Relaxed structures: Hf2S3Se

One point defect at a time was put into Hf2S3Se: S vacancy (site 2 of 3); Se vacancy; S interstitial. The perfect cell has 24 atoms. Its lattice was held, and the atoms relaxed.

Hf2S3Se (P3m1), relaxed in r2SCAN+D3(BJ)-ATM:
{"group": "P3m1", "cell": {"a": 3.664, "c": 12.009}, "sites": [["Hf", "1b", "1/3", "2/3", 0.0025], ["Hf", "1b", "1/3", "2/3", 0.4914], ["S", "1a", 0, 0, 0.1209], ["S", "1c", "2/3", "1/3", 0.3751], ["S", "1c", "2/3", "1/3", 0.8842], ["Se", "1a", 0, 0, 0.6259]]}

A neutral Se vacancy in Hf2S3Se (P3m1), 24-atom cell, spin-polarized, relaxed in r2SCAN+D3(BJ):
{"group": "P3m1", "cell": {"a": 7.32, "c": 11.926}, "sites": [["Hf", "1c", "2/3", "1/3", 0.5068], ["Hf", "1c", "2/3", "1/3", 0.9996], ["Hf", "3d", 0.165, 0.3299, 0.5107], ["Hf", "3d", 0.1666, 0.3333, 0.9976], ["S", "1a", 0, 0, 0.8779], ["S", "1b", "1/3", "2/3", 0.1169], ["S", "1b", "1/3", "2/3", 0.624], ["S", "3d", 0.3319, 0.1659, 0.1177], ["S", "3d", 0.336, 0.168, 0.6247], ["S", "3d", 0.5006, 0.0011, 0.8788], ["Se", "3d", 0.0027, 0.5014, 0.3726]]}

A neutral Se vacancy in Hf2S3Se (P3m1), 24-atom cell, spin-polarized, relaxed in PBE+D3(BJ) (doubtful):
{"group": "P3m1", "cell": {"a": 7.27, "c": 11.7}, "sites": [["Hf", "1a", 0, 0, 0.507], ["Hf", "1a", 0, 0, 0.9993], ["Hf", "3d", 0.0001, 0.5001, 0.9973], ["Hf", "3d", 0.5032, 0.0064, 0.5109], ["S", "1b", "1/3", "2/3", 0.8736], ["S", "1c", "2/3", "1/3", 0.1207], ["S", "1c", "2/3", "1/3", 0.6324], ["S", "3d", 0.1674, 0.3347, 0.1218], ["S", "3d", 0.1679, 0.3358, 0.628], ["S", "3d", 0.332, 0.166, 0.8744], ["Se", "3d", 0.3368, 0.1684, 0.3671]]}

A neutral Se vacancy in Hf2S3Se (P3m1), 24-atom cell, spin-polarized, relaxed in r2SCAN+D3(BJ)-ATM:
{"group": "P3m1", "cell": {"a": 7.329, "c": 12.009}, "sites": [["Hf", "1c", "2/3", "1/3", 0.5068], ["Hf", "1c", "2/3", "1/3", 0.9994], ["Hf", "3d", 0.165, 0.33, 0.5109], ["Hf", "3d", 0.1666, 0.3333, 0.9977], ["S", "1a", 0, 0, 0.8788], ["S", "1b", "1/3", "2/3", 0.116], ["S", "1b", "1/3", "2/3", 0.6233], ["S", "3d", 0.332, 0.166, 0.1167], ["S", "3d", 0.3362, 0.1681, 0.6239], ["S", "3d", 0.5005, 0.001, 0.8797], ["Se", "3d", 0.0028, 0.5014, 0.3737]]}

A neutral S interstitial in Hf2S3Se (P3m1), 24-atom cell, relaxed in r2SCAN+D3(BJ):
25
Lattice="7.3199 0 0 -3.6599 6.3392 0 0 0 11.9259" pbc="T T T"
Hf -0.317 1.932 0.187
S 3.534 4.156 1.172
S 1.78 0.954 1.263
S -0.116 4.238 1.263
S 5.97 0.15 1.716
S 4.943 1.929 1.716
Se 3.79 0.073 4.518
Se 1.976 3.252 4.49
Se 0.182 0.08 4.552
Se -1.668 3.283 4.552
Hf 0.151 2.197 6.134
Hf 3.809 2.196 6.111
Hf 1.979 5.366 6.11
Hf -1.681 5.366 6.18
S 5.63 1.135 7.504
S 1.985 1.156 7.529
S 0.166 4.307 7.529
S 3.789 4.298 7.527
S -0.081 6.295 10.339
S 7.168 0.001 10.388
S 1.533 3 10.357
S 5.413 3.041 10.388
Hf 3.404 2.094 11.621
Hf 1.684 5.073 11.621
Hf -1.954 5.213 11.713

A neutral S interstitial in Hf2S3Se (P3m1), 24-atom cell, relaxed in PBE+D3(BJ):
25
Lattice="7.2697 0 0 -3.6349 6.2958 0 0 0 11.6998" pbc="T T T"
Hf -0.308 1.922 0.182
S 3.514 4.128 1.204
S 1.78 0.95 1.289
S -0.106 4.217 1.29
S 5.942 0.138 1.717
S 4.906 1.93 1.716
Se 1.956 3.226 4.339
Se 0.185 0.073 4.418
Se 3.751 0.065 4.377
Se -1.66 3.269 4.418
Hf 0.143 2.179 6.015
Hf 3.777 2.178 5.99
Hf 1.958 5.328 5.99
Hf -1.678 5.325 6.084
S 5.585 1.124 7.401
S 1.965 1.153 7.432
S 0.165 4.271 7.432
S 3.749 4.262 7.431
S 7.129 0.007 10.148
S 1.515 2.976 10.116
S 5.386 3.025 10.148
S -0.082 6.25 10.094
Hf 3.386 2.082 11.39
Hf 1.677 5.042 11.391
Hf -1.933 5.182 11.501

A neutral S interstitial in Hf2S3Se (P3m1), 24-atom cell, relaxed in r2SCAN+D3(BJ)-ATM:
25
Lattice="7.3286 0 0 -3.6643 6.3467 0 0 0 12.0092" pbc="T T T"
Hf -0.32 1.932 0.188
S 3.537 4.159 1.169
S 1.779 0.951 1.259
S -0.12 4.241 1.259
S 5.976 0.15 1.72
S 4.948 1.93 1.72
Se 1.982 3.258 4.536
Se 0.181 0.083 4.593
Se 3.799 0.077 4.562
Se -1.668 3.287 4.593
Hf 0.154 2.203 6.178
Hf 3.817 2.202 6.156
Hf -1.68 5.375 6.219
Hf 1.985 5.376 6.156
S 5.641 1.14 7.549
S 1.989 1.159 7.573
S 0.167 4.315 7.572
S 3.798 4.307 7.57
S 1.533 3.002 10.439
S -0.082 6.3 10.421
S 7.172 -0.001 10.47
S 5.417 3.04 10.47
Hf 3.405 2.095 11.704
Hf 1.683 5.077 11.705
Hf -1.959 5.217 11.791
